Relaxed structures: NbPt

The crystal structure of NbPt was changed from Pmma to CuPt type or CsCl type. The composition was held, and the atoms and the lattice relaxed within each structure's symmetry.

NbPt (Pmma), relaxed in r2SCAN-L (VASP):
{"group": "Pmma", "cell": {"a": 4.644, "b": 2.805, "c": 5.052}, "sites": [["Nb", "2e", 0.25, 0, 0.8217], ["Pt", "2f", 0.25, 0.5, 0.3262]]}

NbPt (Pmma), relaxed in HSEsol (VASP):
{"group": "Pmma", "cell": {"a": 4.582, "b": 2.741, "c": 4.996}, "sites": [["Nb", "2e", 0.25, 0, 0.8202], ["Pt", "2f", 0.25, 0.5, 0.328]]}

NbPt (R-3m), relaxed in PBEsol (VASP):
{"group": "R-3m", "cell": {"a": 2.817, "c": 13.983}, "sites": [["Nb", "3a", 0, 0, 0], ["Pt", "3b", 0, 0, 0.5]]}

NbPt (R-3m), relaxed in r2SCAN-L (VASP):
{"group": "R-3m", "cell": {"a": 2.858, "c": 14.115}, "sites": [["Nb", "3a", 0, 0, 0], ["Pt", "3b", 0, 0, 0.5]]}

NbPt (Pm-3m), unstable to distortion according to a learned potential, relaxed in PBEsol (VASP):
{"group": "Pm-3m", "cell": {"a": 3.21}, "sites": [["Nb", "1a", 0, 0, 0], ["Pt", "1b", 0.5, 0.5, 0.5]]}

NbPt (Pm-3m), unstable to distortion according to a learned potential, relaxed in r2SCAN-L (VASP):
{"group": "Pm-3m", "cell": {"a": 3.247}, "sites": [["Nb", "1a", 0, 0, 0], ["Pt", "1b", 0.5, 0.5, 0.5]]}

NbPt (Pm-3m), unstable to distortion according to a learned potential, relaxed in HSEsol (VASP):
{"group": "Pm-3m", "cell": {"a": 3.2}, "sites": [["Nb", "1a", 0, 0, 0], ["Pt", "1b", 0.5, 0.5, 0.5]]}
